Relaxed structures: In5GaSe3S3

The amount of Te in In5GaSe3S3 was varied, by putting it in place of one Se atom (site 3 of 3) in cells of 48 and 24 atoms. In each cell the atoms and the lattice relaxed.

Te substituting for Se (site 3 of 3) in In5GaSe3S3 (P3m1), 8.33% Te, relaxed in HSE06+D3 (VASP):
{"group": "P3m1", "cell": {"a": 7.828, "c": 25.256}, "sites": [["Ga", "1b", "1/3", "2/3", 0.9989], ["Ga", "3d", 0.3333, 0.1667, 0.9989], ["In", "1a", 0, 0, 0.2162], ["In", "1a", 0, 0, 0.3268], ["In", "1b", "1/3", "2/3", 0.8947], ["In", "1c", "2/3", "1/3", 0.559], ["In", "1c", "2/3", "1/3", 0.6691], ["In", "3d", 0.0004, 0.5002, 0.2164], ["In", "3d", 0.0007, 0.5004, 0.327], ["In", "3d", 0.1668, 0.3336, 0.6694], ["In", "3d", 0.1678, 0.3357, 0.5594], ["In", "3d", 0.3333, 0.1667, 0.8947], ["S", "1b", "1/3", "2/3", 0.1714], ["S", "1b", "1/3", "2/3", 0.3721], ["S", "1c", "2/3", "1/3", 0.8502], ["S", "3d", "1/6", 0.3333, 0.8502], ["S", "3d", 0.3335, 0.1668, 0.1717], ["S", "3d", 0.3336, 0.1668, 0.3714], ["Se", "1a", 0, 0, 0.7212], ["Se", "1c", "2/3", "1/3", 0.042], ["Se", "3d", 0.0004, 0.5002, 0.5073], ["Se", "3d", 0.1667, 0.3333, 0.042], ["Se", "3d", 0.5002, 0.0004, 0.7213], ["Te", "1a", 0, 0, 0.4966]]}

Te substituting for Se (site 3 of 3) in In5GaSe3S3 (P3m1), 8.33% Te, relaxed in rVV10 (our DFT code):
{"group": "P3m1", "cell": {"a": 8.0, "c": 24.564}, "sites": [["Ga", "1b", "1/3", "2/3", 0.0012], ["Ga", "3d", 0.3333, 0.1667, 0.0012], ["In", "1a", 0, 0, 0.2132], ["In", "1a", 0, 0, 0.3287], ["In", "1b", "1/3", "2/3", 0.8925], ["In", "1c", "2/3", "1/3", 0.556], ["In", "1c", "2/3", "1/3", 0.6713], ["In", "3d", 0.0007, 0.5004, 0.2137], ["In", "3d", 0.0012, 0.5006, 0.3294], ["In", "3d", 0.1673, 0.3347, 0.6723], ["In", "3d", 0.1689, 0.3379, 0.5573], ["In", "3d", 0.3333, 0.1667, 0.8925], ["S", "1b", "1/3", "2/3", 0.1663], ["S", "1b", "1/3", "2/3", 0.3771], ["S", "1c", "2/3", "1/3", 0.8458], ["S", "3d", 0.1667, 0.3333, 0.8457], ["S", "3d", 0.3337, 0.1669, 0.3758], ["S", "3d", 0.3338, 0.1669, 0.1666], ["Se", "1a", 0, 0, 0.7263], ["Se", "1c", "2/3", "1/3", 0.0466], ["Se", "3d", 0.0009, 0.5005, 0.5018], ["Se", "3d", 0.1667, 0.3333, 0.0466], ["Se", "3d", 0.5006, 0.0013, 0.7269], ["Te", "1a", 0, 0, 0.493]]}

Te substituting for Se (site 3 of 3) in In5GaSe3S3 (P3m1), 8.33% Te, relaxed in r2SCAN+D3(BJ) (our DFT code):
{"group": "P3m1", "cell": {"a": 7.826, "c": 24.787}, "sites": [["Ga", "1b", "1/3", "2/3", 0.9999], ["Ga", "3d", 0.3333, 0.1667, 0.9999], ["In", "1a", 0, 0, 0.2149], ["In", "1a", 0, 0, 0.3275], ["In", "1b", "1/3", "2/3", 0.8942], ["In", "1c", "2/3", "1/3", 0.558], ["In", "1c", "2/3", "1/3", 0.6702], ["In", "3d", 0.0006, 0.5003, 0.215], ["In", "3d", 0.0011, 0.5005, 0.3277], ["In", "3d", 0.1671, 0.3342, 0.6708], ["In", "3d", 0.1684, 0.3369, 0.5589], ["In", "3d", 0.3333, 0.1667, 0.8942], ["S", "1b", "1/3", "2/3", 0.1685], ["S", "1b", "1/3", "2/3", 0.3743], ["S", "1c", "2/3", "1/3", 0.8483], ["S", "3d", 0.1667, 0.3333, 0.8483], ["S", "3d", 0.3335, 0.1667, 0.1689], ["S", "3d", 0.334, 0.167, 0.3734], ["Se", "1a", 0, 0, 0.7237], ["Se", "1c", "2/3", "1/3", 0.0438], ["Se", "3d", 0.0006, 0.5003, 0.505], ["Se", "3d", 0.1667, 0.3333, 0.0438], ["Se", "3d", 0.5004, 0.0008, 0.7241], ["Te", "1a", 0, 0, 0.4952]]}

Te substituting for Se (site 3 of 3) in In5GaSe3S3 (P3m1), 16.7% Te, relaxed in HSE06+D3 (VASP):
24
Lattice="1.9618 -3.398 0 -3.9236 0 0 0 0 -50.3855" pbc="T T T"
Ga 0 0 -50.274
In 0 0 -47.645
S 0 -2.265 -46.527
Se -1.962 -1.133 -43.291
In 0 -2.265 -41.986
In 0 -2.265 -39.204
Se -1.962 -1.133 -37.898
S 0 0 -34.643
In -1.962 -1.133 -33.522
In -1.962 -1.133 -30.728
S 0 0 -29.604
Se 0 -2.265 -26.341
Ga 0 0 -25.257
In 0 0 -22.628
S 0 -2.265 -21.511
Se -1.962 -1.133 -18.294
In 0 -2.265 -16.989
In 0 -2.265 -14.22
Te -1.962 -1.133 -12.644
S 0 0 -9.249
In -1.962 -1.133 -8.126
In -1.962 -1.133 -5.334
S 0 0 -4.211
Se 0 -2.265 -0.972

Te substituting for Se (site 3 of 3) in In5GaSe3S3 (P3m1), 16.7% Te, relaxed in rVV10 (our DFT code):
24
Lattice="2.0059 -3.4742 0 -4.0117 0 0 0 0 -49.2199" pbc="T T T"
Ga 0 0 -49.136
In 0 0 -46.465
S 0 -2.316 -45.325
Se -2.006 -1.158 -42.398
In 0 -2.316 -41.061
In 0 -2.316 -38.231
Se -2.006 -1.158 -36.892
S 0 0 -33.95
In -2.006 -1.158 -32.808
In -2.006 -1.158 -29.966
S 0 0 -28.815
Se 0 -2.316 -25.868
Ga 0 0 -24.763
In 0 0 -22.092
S 0 -2.316 -20.944
Se -2.006 -1.158 -18.029
In 0 -2.316 -16.698
In 0 -2.316 -13.878
Te -2.006 -1.158 -12.252
S 0 0 -9.106
In -2.006 -1.158 -7.95
In -2.006 -1.158 -5.108
S 0 0 -3.967
Se 0 -2.316 -1.027

Te substituting for Se (site 3 of 3) in In5GaSe3S3 (P3m1), 16.7% Te, relaxed in r2SCAN+D3(BJ) (our DFT code):
24
Lattice="1.9638 -3.4014 0 -3.9276 0 0 0 0 -49.577" pbc="T T T"
Ga 0 0 -49.485
In 0 0 -46.865
S 0 -2.268 -45.736
Se -1.964 -1.134 -42.649
In 0 -2.268 -41.336
In 0 -2.268 -38.554
Se -1.964 -1.134 -37.239
S 0 0 -34.132
In -1.964 -1.134 -33.001
In -1.964 -1.134 -30.208
S 0 0 -29.072
Se 0 -2.268 -25.963
Ga 0 0 -24.881
In 0 0 -22.261
S 0 -2.268 -21.133
Se -1.964 -1.134 -18.065
In 0 -2.268 -16.752
In 0 -2.268 -13.986
Te -1.964 -1.134 -12.403
S 0 0 -9.135
In -1.964 -1.134 -8.002
In -1.964 -1.134 -5.211
S 0 0 -4.076
Se 0 -2.268 -0.99
